Relaxed structures: NbCoCuIn

In NbCoCuIn, one Co atom in 8 was replaced by Ga or Ru. All runs used one cell of 32 atoms, in which the atoms and the lattice relaxed.

NbCoCuIn (F-43m), relaxed in HSE06:
{"group": "F-43m", "cell": {"a": 6.152}, "sites": [["Co", "4d", 0.25, 0.25, 0.75], ["Cu", "4c", 0.25, 0.25, 0.25], ["In", "4b", 0, 0, 0.5], ["Nb", "4a", 0, 0, 0]]}

Ga substituting for Co in NbCoCuIn (F-43m), 1 in 8, relaxed in r2SCAN:
{"group": "F-43m", "cell": {"a": 12.403}, "sites": [["Co", "4c", 0.25, 0.25, 0.25], ["Co", "24f", 0, 0, 0.2523], ["Cu", "4a", 0, 0, 0], ["Cu", "4b", 0, 0, 0.5], ["Cu", "24g", 0.0021, 0.25, 0.75], ["Ga", "4d", 0.25, 0.25, 0.75], ["In", "16e", 0.1211, 0.1211, 0.8789], ["In", "16e", 0.1266, 0.1266, 0.3734], ["Nb", "16e", 0.1204, 0.1204, 0.6204], ["Nb", "16e", 0.1259, 0.1259, 0.1259]]}

Ga substituting for Co in NbCoCuIn (F-43m), 1 in 8, relaxed in PBEsol:
{"group": "F-43m", "cell": {"a": 12.337}, "sites": [["Co", "4c", 0.25, 0.25, 0.25], ["Co", "24f", 0, 0, 0.2518], ["Cu", "4a", 0, 0, 0], ["Cu", "4b", 0, 0, 0.5], ["Cu", "24g", 0.0024, 0.25, 0.75], ["Ga", "4d", 0.25, 0.25, 0.75], ["In", "16e", 0.1211, 0.1211, 0.8789], ["In", "16e", 0.1266, 0.1266, 0.3734], ["Nb", "16e", 0.1205, 0.1205, 0.6205], ["Nb", "16e", 0.1259, 0.1259, 0.1259]]}

Ga substituting for Co in NbCoCuIn (F-43m), 1 in 8, relaxed in r2SCAN+rVV10:
{"group": "F-43m", "cell": {"a": 12.361}, "sites": [["Co", "4c", 0.25, 0.25, 0.25], ["Co", "24f", 0, 0, 0.2521], ["Cu", "4a", 0, 0, 0], ["Cu", "4b", 0, 0, 0.5], ["Cu", "24g", 0.0021, 0.25, 0.75], ["Ga", "4d", 0.25, 0.25, 0.75], ["In", "16e", 0.1212, 0.1212, 0.8788], ["In", "16e", 0.1265, 0.1265, 0.3735], ["Nb", "16e", 0.1205, 0.1205, 0.6205], ["Nb", "16e", 0.1258, 0.1258, 0.1258]]}

Ru substituting for Co in NbCoCuIn (F-43m), 1 in 8, relaxed in r2SCAN:
{"group": "F-43m", "cell": {"a": 12.374}, "sites": [["Co", "4c", 0.25, 0.25, 0.25], ["Co", "24f", 0, 0, 0.2509], ["Cu", "4a", 0, 0, 0], ["Cu", "4b", 0, 0, 0.5], ["Cu", "24g", 0.005, 0.25, 0.75], ["In", "16e", 0.1219, 0.1219, 0.8781], ["In", "16e", 0.126, 0.126, 0.374], ["Nb", "16e", 0.1231, 0.1231, 0.6231], ["Nb", "16e", 0.1262, 0.1262, 0.1262], ["Ru", "4d", 0.25, 0.25, 0.75]]}

Ru substituting for Co in NbCoCuIn (F-43m), 1 in 8, relaxed in PBEsol:
{"group": "F-43m", "cell": {"a": 12.308}, "sites": [["Co", "4c", 0.25, 0.25, 0.25], ["Co", "24f", 0, 0, 0.251], ["Cu", "4a", 0, 0, 0], ["Cu", "4b", 0, 0, 0.5], ["Cu", "24g", 0.0052, 0.25, 0.75], ["In", "16e", 0.1219, 0.1219, 0.8781], ["In", "16e", 0.126, 0.126, 0.374], ["Nb", "16e", 0.123, 0.123, 0.623], ["Nb", "16e", 0.1262, 0.1262, 0.1262], ["Ru", "4d", 0.25, 0.25, 0.75]]}

Ru substituting for Co in NbCoCuIn (F-43m), 1 in 8, relaxed in r2SCAN+rVV10:
{"group": "F-43m", "cell": {"a": 12.332}, "sites": [["Co", "4c", 0.25, 0.25, 0.25], ["Co", "24f", 0, 0, 0.2509], ["Cu", "4a", 0, 0, 0], ["Cu", "4b", 0, 0, 0.5], ["Cu", "24g", 0.005, 0.25, 0.75], ["In", "16e", 0.1219, 0.1219, 0.8781], ["In", "16e", 0.126, 0.126, 0.374], ["Nb", "16e", 0.123, 0.123, 0.623], ["Nb", "16e", 0.1262, 0.1262, 0.1262], ["Ru", "4d", 0.25, 0.25, 0.75]]}
